Relaxed structures: MgRh2O4

In MgRh2O4, a fraction x of the Mg atoms was replaced by Zn. Every composition used one cell of 14 atoms with 2 of these sites, and the atoms and the lattice relaxed.

MgRh2O4 (Fd-3m), relaxed in PBE (VASP):
{"group": "Fd-3m", "origin": 2, "cell": {"a": 8.622}, "sites": [["Mg", "8a", 0.125, 0.125, 0.125], ["O", "32e", 0.0104, 0.0104, 0.7396], ["Rh", "16d", 0, 0, 0.5]]}

ZnRh2O4 (Fd-3m), relaxed in PBE (VASP):
{"group": "Fd-3m", "origin": 2, "cell": {"a": 8.617}, "sites": [["O", "32e", 0.0109, 0.0109, 0.7391], ["Rh", "16d", 0, 0, 0.5], ["Zn", "8a", 0.125, 0.125, 0.125]]}
